Crystal record: Mg3Zn3Al4N8 (C2)

Mg3Zn3Al4N8 was built from Mg3Al2N4 (C2/c) by replacing 50% of the Mg by Zn in an ordered pattern.

VASP relaxed the cell in r2SCAN, with PBE PAW potentials (N, Mg, Al, Zn), a 520 eV cutoff, Gaussian smearing of 0.02 eV. That geometry also served for the hybrid HSE06@PBE (GPAW). A copy was also relaxed with PBEsol (VASP).

Computing times, on virtual CPUs of a shared server
Method | k-points | One run
r2SCAN (VASP) | 4×4×4 | not given
r2SCAN (GPAW) | 4×4×4 | 13 min on 6 CPUs
PBEsol (VASP) | 4×4×4 | not given
r2SCAN+D3(BJ) (GPAW) | 4×4×4 | 25 min on 8 CPUs
HSE06@PBE (GPAW) | 2×2×3 | 2.5 min on 4 CPUs
One run is the wall time to compute the 18-atom cell from scratch, at fixed geometry with those k-points, plus any analysis of its bands, orbitals and charges, which differs between methods.

data_Mg3Zn3Al4N8
_symmetry_space_group_name_H-M 'C2'
_symmetry_Int_Tables_number 5
_cell_length_a 10.753
_cell_length_b 6.78
_cell_length_c 5.509
_cell_angle_alpha 90
_cell_angle_beta 91.44
_cell_angle_gamma 90
loop_
_atom_site_label
_atom_site_fract_x
_atom_site_fract_y
_atom_site_fract_z
N1 0.143 0.1591 0.6651
N2 0.1278 0.8534 0.1706
N3 0.3692 0.0976 0.326
N4 0.1325 0.4022 0.1711
Zn1 0.1504 0.1302 0.2942
Mg1 0.4139 0.3884 0.2095
Mg2 0 0.3743 0.5
Zn2 0 0.5612 0
Al1 0.3191 0.124 0.6475
Al2 0.3095 0.8774 0.1446

At 0 K, the machine-learned potential PET-OMAD-S+D3(BJ) finds no imaginary vibration in a supercell of 36 atoms.

Band gap (eV): r2SCAN gives 2.42, HSE06@PBE gives 3.19, PBEsol gives 1.88
Formation energy (eV/atom): r2SCAN gives −0.913, PBEsol gives −0.795
Volume per atom (Å³): r2SCAN gives 11.15, PBEsol gives 11.18
Harmonic-mean electron mass (m_e): r2SCAN gives 0.245, PBEsol gives 0.224

In r2SCAN the gap is indirect; the valence edge is mainly N p; the conduction edge is mainly N s and Zn s.